Relaxed structures: CaAuBi

One point defect at a time was put into CaAuBi: Ca vacancy; Au vacancy. The perfect cell has 24 atoms. Its lattice was held, and the atoms relaxed.

A neutral Ca vacancy in CaAuBi (Cmc21), 24-atom cell, relaxed in r2SCAN:
23
Lattice="-4.806 0 -7.8542 4.806 0 -7.8542 4.806 -8.3237 0" pbc="T T T"
Ca 2.403 -4.148 -11.772
Ca 4.966 -8.244 -11.75
Au -0.04 -2.751 -10.555
Au 2.403 -6.981 -10.52
Au 7.209 -6.916 -10.015
Bi -2.403 -1.396 -9.643
Bi 0.109 -5.476 -9.508
Bi 4.697 -5.476 -9.508
Bi 2.403 -1.503 -9.517
Ca -2.403 -4.143 -7.868
Ca -4.767 -0.004 -7.88
Ca -0.039 -0.004 -7.88
Au 2.403 -1.392 -6.596
Au -0.042 -5.546 -6.494
Au 4.848 -5.546 -6.494
Au -2.403 -1.424 -6.283
Bi 2.403 -6.906 -5.851
Bi 7.209 -6.982 -5.661
Bi 0.064 -2.786 -5.701
Bi 4.742 -2.786 -5.701
Ca 4.646 -8.244 -3.896
Ca 2.403 -4.32 -3.944
Au 0.04 -2.751 -2.7

A neutral Ca vacancy in CaAuBi (Cmc21), 24-atom cell, relaxed in PBEsol:
23
Lattice="-4.7757 0 -7.7154 4.7757 0 -7.7154 4.7757 -8.2708 0" pbc="T T T"
Ca 4.894 -8.216 -11.551
Ca 2.388 -4.119 -11.556
Au 2.388 -6.935 -10.302
Au -0.034 -2.734 -10.337
Au 7.164 -6.875 -9.941
Bi -2.388 -1.387 -9.434
Bi 0.106 -5.446 -9.341
Bi 4.67 -5.446 -9.341
Bi 2.388 -1.491 -9.343
Ca 4.773 -8.26 -7.745
Au -0.013 -5.512 -6.365
Au 4.788 -5.512 -6.365
Au 2.388 -1.384 -6.417
Au -2.388 -1.403 -6.298
Bi 2.388 -6.875 -5.681
Bi 7.164 -6.918 -5.559
Bi 0.042 -2.765 -5.607
Bi 4.734 -2.765 -5.607
Ca 2.388 -4.245 -3.897
Ca 4.657 -8.216 -3.836
Au 0.034 -2.734 -2.621
Ca 4.778 -8.26 -0.03
Ca 2.388 -4.157 -0.025

A neutral Au vacancy in CaAuBi (Cmc21), 24-atom cell, relaxed in r2SCAN:
23
Lattice="-4.806 0 -7.8542 4.806 0 -7.8542 4.806 -8.3237 0" pbc="T T T"
Ca 2.291 -4.122 -11.744
Ca 0 -0.113 -11.742
Au 2.446 -6.949 -10.508
Au 7.166 -6.949 -10.508
Au 0 -2.748 -10.143
Bi 0 -5.597 -9.658
Bi 4.806 -5.521 -9.573
Bi -2.472 -1.378 -9.555
Bi 2.472 -1.378 -9.555
Ca 0 -8.191 -7.763
Ca -2.294 -4.22 -7.799
Ca 2.294 -4.22 -7.799
Ca 0 -0.007 -7.842
Au 4.806 -5.6 -6.489
Au -2.361 -1.359 -6.446
Au 2.361 -1.359 -6.446
Bi 4.806 -2.776 -5.752
Bi 2.301 -6.876 -5.698
Bi 7.31 -6.876 -5.698
Bi 0 -2.886 -5.696
Ca 4.806 -8.297 -4.069
Ca 2.515 -4.122 -3.89
Au 0 -2.791 -2.727

A neutral Au vacancy in CaAuBi (Cmc21), 24-atom cell, relaxed in PBEsol:
23
Lattice="-4.7757 0 -7.7154 4.7757 0 -7.7154 4.7757 -8.2708 0" pbc="T T T"
Ca 2.312 -4.11 -11.543
Ca 0 -0.074 -11.539
Au 2.413 -6.903 -10.297
Au 7.138 -6.903 -10.297
Au 0 -2.738 -10.105
Bi 0 -5.546 -9.474
Bi 4.776 -5.488 -9.391
Bi -2.436 -1.376 -9.382
Bi 2.436 -1.376 -9.382
Ca 0 -8.151 -7.655
Ca -2.284 -4.193 -7.667
Ca 2.284 -4.193 -7.667
Ca 0 -0.003 -7.698
Au 4.776 -5.558 -6.351
Au -2.353 -1.356 -6.337
Au 2.353 -1.356 -6.337
Bi 2.281 -6.833 -5.599
Bi 7.27 -6.833 -5.599
Bi 0 -2.87 -5.595
Bi 4.776 -2.756 -5.612
Ca 4.776 -8.249 -3.986
Ca 2.464 -4.11 -3.828
Au 0 -2.76 -2.63
